Relaxed structures: Ag2SbGaTe4

In Ag2SbGaTe4, every Ga atom was replaced by Al or In. Each began in the structure of Ag2SbGaTe4, and the atoms and the lattice relaxed within its symmetry.

Ag2SbAlTe4 (started in C2), relaxed in PBEsol (VASP) (doubtful: it relaxed to a cell whose proportions differ from the given one's by over 8%):
{"group": "I-4", "cell": {"a": 6.413, "c": 12.79}, "sites": [["Ag", "2b", 0, 0, 0.5], ["Ag", "2d", 0, 0.5, 0.75], ["Al", "2a", 0, 0, 0], ["Sb", "2c", 0, 0.5, 0.25], ["Te", "8g", 0.2253, 0.2579, 0.8859]]}

Ag2SbAlTe4 (started in C2), relaxed in r2SCAN (VASP):
{"group": "I-4", "cell": {"a": 6.498, "c": 12.861}, "sites": [["Ag", "2b", 0, 0, 0.5], ["Ag", "2c", 0, 0.5, 0.25], ["Al", "2a", 0, 0, 0], ["Sb", "2d", 0, 0.5, 0.75], ["Te", "8g", 0.2242, 0.2522, 0.1139]]}

Ag2SbInTe4 (started in C2), relaxed in PBEsol (VASP) (doubtful: it relaxed to a cell whose proportions differ from the given one's by over 8%):
{"group": "I-4", "cell": {"a": 6.509, "c": 13.044}, "sites": [["Ag", "2b", 0, 0, 0.5], ["Ag", "2d", 0, 0.5, 0.75], ["In", "2a", 0, 0, 0], ["Sb", "2c", 0, 0.5, 0.25], ["Te", "8g", 0.2301, 0.7377, 0.6199]]}

Ag2SbInTe4 (C2), relaxed in r2SCAN (VASP):
{"group": "C2", "cell": {"a": 9.322, "b": 13.161, "c": 6.592, "beta": 134.99}, "sites": [["Ag", "2a", 0, 0.7427, 0], ["Ag", "2b", 0, 0.9927, 0.5], ["In", "2a", 0, 0.2427, 0], ["Sb", "2b", 0, 0.4927, 0.5], ["Te", "4c", 0.2352, 0.8625, 0.498], ["Te", "4c", 0.2372, 0.1228, 0.9724]]}

Ag2SbInTe4 (C2), held on the lattice of Ag2SbGaTe4, relaxed in HSE06 (VASP):
{"group": "C2", "cell": {"a": 9.191, "b": 12.935, "c": 6.499, "beta": 134.99}, "sites": [["Ag", "2a", 0, 0.7427, 0], ["Ag", "2b", 0, 0.9926, 0.5], ["In", "2a", 0, 0.2427, 0], ["Sb", "2b", 0, 0.4927, 0.5], ["Te", "4c", 0.2366, 0.8626, 0.4989], ["Te", "4c", 0.2376, 0.1227, 0.9741]]}

Ag2SbInTe4 (C2), held on the lattice of Ag2SbGaTe4, relaxed in PBEsol (VASP):
{"group": "C2", "cell": {"a": 9.043, "b": 12.858, "c": 6.394, "beta": 134.99}, "sites": [["Ag", "2a", 0, 0.2575, 0], ["Ag", "2b", 0, 0.0074, 0.5], ["In", "2a", 0, 0.7572, 0], ["Sb", "2b", 0, 0.5072, 0.5], ["Te", "4c", 0.2284, 0.1377, 0.9659], ["Te", "4c", 0.2371, 0.877, 0.5088]]}

Ag2SbInTe4 (started in C2), held on the lattice of Ag2SbGaTe4, relaxed in r2SCAN (VASP):
{"group": "I-4", "cell": {"a": 6.482, "c": 12.936}, "sites": [["Ag", "2a", 0, 0, 0], ["Ag", "2c", 0, 0.5, 0.25], ["In", "2b", 0, 0, 0.5], ["Sb", "2d", 0, 0.5, 0.75], ["Te", "8g", 0.2328, 0.263, 0.1197]]}
